Relaxed structures: ZnSnAs2

The amount of Au in ZnSnAs2 was varied, by putting it in place of one Sn atom in cells of 40 and 16 atoms. In each cell the atoms and the lattice relaxed.

Au substituting for Sn in ZnSnAs2 (I-42d), 10% Au, spin-polarized, relaxed in r2SCAN:
{"group": "I-4", "cell": {"a": 13.065, "c": 11.731}, "sites": [["As", "8g", 0.0402, 0.6451, 0.376], ["As", "8g", 0.045, 0.1601, 0.6251], ["As", "8g", 0.0563, 0.1405, 0.1247], ["As", "8g", 0.059, 0.6481, 0.8695], ["As", "8g", 0.2421, 0.2454, 0.3754], ["Au", "2d", 0, 0.5, 0.75], ["Sn", "2b", 0, 0, 0.5], ["Sn", "8g", 0.0964, 0.3008, 0.9977], ["Sn", "8g", 0.0991, 0.8002, 0.2505], ["Zn", "2a", 0, 0, 0], ["Zn", "2c", 0, 0.5, 0.25], ["Zn", "8g", 0.1002, 0.7969, 0.7508], ["Zn", "8g", 0.1013, 0.3018, 0.5011]]}

Au substituting for Sn in ZnSnAs2 (I-42d), 10% Au, spin-polarized, relaxed in PBEsol:
{"group": "I-4", "cell": {"a": 13.011, "c": 11.685}, "sites": [["As", "8g", 0.039, 0.6445, 0.3763], ["As", "8g", 0.0445, 0.1612, 0.6251], ["As", "8g", 0.0568, 0.1395, 0.1247], ["As", "8g", 0.06, 0.6476, 0.8683], ["As", "8g", 0.2416, 0.2448, 0.3753], ["Au", "2d", 0, 0.5, 0.75], ["Sn", "2b", 0, 0, 0.5], ["Sn", "8g", 0.0957, 0.3009, 0.9975], ["Sn", "8g", 0.0991, 0.8002, 0.2507], ["Zn", "2a", 0, 0, 0], ["Zn", "2c", 0, 0.5, 0.25], ["Zn", "8g", 0.1003, 0.7971, 0.751], ["Zn", "8g", 0.1019, 0.3018, 0.5011]]}

Au substituting for Sn in ZnSnAs2 (I-42d), 10% Au, spin-polarized, relaxed in r2SCAN+D3(BJ):
{"group": "I-4", "cell": {"a": 12.995, "c": 11.665}, "sites": [["As", "8g", 0.04, 0.645, 0.3761], ["As", "8g", 0.0449, 0.1603, 0.6251], ["As", "8g", 0.0564, 0.1403, 0.1247], ["As", "8g", 0.0594, 0.6483, 0.8694], ["As", "8g", 0.2419, 0.2453, 0.3754], ["Au", "2d", 0, 0.5, 0.75], ["Sn", "2b", 0, 0, 0.5], ["Sn", "8g", 0.0963, 0.3009, 0.9976], ["Sn", "8g", 0.0991, 0.8002, 0.2505], ["Zn", "2a", 0, 0, 0], ["Zn", "2c", 0, 0.5, 0.25], ["Zn", "8g", 0.1002, 0.7971, 0.7508], ["Zn", "8g", 0.1013, 0.3018, 0.5011]]}

Au substituting for Sn in ZnSnAs2 (I-42d), 25% Au, relaxed in r2SCAN:
16
Lattice="-2.8961 -2.9089 -5.8424 2.8961 2.9089 -5.8424 5.8065 -5.8318 0" pbc="T T T"
As 4.479 -4.413 -10.179
As 1.322 -1.463 -10.225
Zn 5.803 -2.919 -8.755
Zn 0.004 -2.912 -8.749
Sn 2.9 -0.004 -8.744
As 1.53 -4.26 -7.387
As -1.523 -1.565 -7.387
As 7.239 -4.245 -7.276
As 4.367 -1.594 -7.276
Zn 2.911 -8.723 -5.836
Sn 0.075 -5.81 -5.846
Sn 5.738 -5.847 -5.846
Zn 2.902 -2.933 -5.836
As 1.581 -1.453 -4.383
As 4.231 -4.335 -4.337
Au 5.803 -2.919 -2.945

Au substituting for Sn in ZnSnAs2 (I-42d), 25% Au, relaxed in PBEsol:
16
Lattice="-2.8755 -2.8815 -5.8407 2.8755 2.8815 -5.8407 5.7856 -5.7974 0" pbc="T T T"
As 4.468 -4.409 -10.174
As 1.303 -1.463 -10.223
Zn 0.009 -2.89 -8.723
Sn 2.884 -0.009 -8.737
As 1.541 -4.232 -7.393
As -1.523 -1.548 -7.393
As 7.207 -4.205 -7.278
As 4.347 -1.61 -7.278
Zn 2.924 -8.662 -5.834
Sn 0.09 -5.771 -5.839
Sn 5.713 -5.807 -5.839
Zn 2.879 -2.915 -5.834
As 1.59 -1.436 -4.382
As 4.21 -4.287 -4.334
Zn 2.901 -5.789 -2.926
Au 5.777 -2.907 -2.943

Au substituting for Sn in ZnSnAs2 (I-42d), 25% Au, relaxed in r2SCAN+D3(BJ):
16
Lattice="-2.8793 -2.8918 -5.8123 2.8793 2.8918 -5.8123 5.7749 -5.7996 0" pbc="T T T"
As 1.313 -1.455 -10.173
As 4.46 -4.388 -10.127
Zn 0.004 -2.896 -8.705
Zn 5.771 -2.904 -8.707
Sn 2.883 -0.004 -8.696
As 1.523 -4.232 -7.352
As -1.515 -1.56 -7.352
As 7.199 -4.22 -7.236
As 4.343 -1.588 -7.236
Zn 2.899 -8.673 -5.806
Sn 0.079 -5.774 -5.815
Sn 5.704 -5.817 -5.815
Zn 2.884 -2.918 -5.806
As 1.574 -1.445 -4.361
As 4.202 -4.312 -4.315
Au 5.771 -2.904 -2.934

Au substituting for Sn in ZnSnAs2 (I-42d), 25% Au, relaxed in HSE06:
16
Lattice="-2.8987 -2.9205 -5.8908 2.8987 2.9205 -5.8908 5.8023 -5.8458 0" pbc="T T T"
Zn 5.792 -5.84 -11.773
As 4.451 -4.419 -10.28
As 1.335 -1.464 -10.307
Zn 0.001 -2.922 -8.822
Zn 5.801 -2.924 -8.831
Sn 2.9 -0.001 -8.82
As 1.534 -4.297 -7.428
As -1.531 -1.546 -7.428
As 7.235 -4.275 -7.345
As 4.367 -1.573 -7.345
Sn 5.746 -5.865 -5.893
Sn 0.059 -5.824 -5.893
Zn 2.912 -2.929 -5.882
As 4.252 -4.35 -4.389
As 1.566 -1.459 -4.416
Au 5.801 -2.924 -2.967
